Relaxed structures: ScLuAl2O6

In ScLuAl2O6 at 5 GPa, every Al atom was replaced by Ti, Ga or In. Each began in the structure of ScLuAl2O6, and the atoms and the lattice relaxed at 5 GPa within its symmetry.

ScLuTi2O6 (P-3m1), at 5 GPa, spin-polarized, relaxed in PBEsol (VASP):
{"group": "P-3m1", "cell": {"a": 3.332, "c": 11.823}, "sites": [["Lu", "1b", 0, 0, 0.5], ["O", "2c", 0, 0, 0.2467], ["O", "2d", "1/3", "2/3", 0.079], ["O", "2d", "1/3", "2/3", 0.4143], ["Sc", "1a", 0, 0, 0], ["Ti", "2d", "1/3", "2/3", 0.2464]]}

ScLuGa2O6 (P-3m1), at 5 GPa, relaxed in PBEsol (VASP):
{"group": "P-3m1", "cell": {"a": 3.326, "c": 11.555}, "sites": [["Ga", "2d", "1/3", "2/3", 0.2464], ["Lu", "1b", 0, 0, 0.5], ["O", "2c", 0, 0, 0.2463], ["O", "2d", "1/3", "2/3", 0.0809], ["O", "2d", "1/3", "2/3", 0.412], ["Sc", "1a", 0, 0, 0]]}

ScLuIn2O6 (P-3m1), at 5 GPa, relaxed in PBEsol (VASP):
{"group": "P-3m1", "cell": {"a": 3.5, "c": 12.065}, "sites": [["In", "2d", "1/3", "2/3", 0.2469], ["Lu", "1b", 0, 0, 0.5], ["O", "2c", 0, 0, 0.2468], ["O", "2d", "1/3", "2/3", 0.0718], ["O", "2d", "1/3", "2/3", 0.4221], ["Sc", "1a", 0, 0, 0]]}
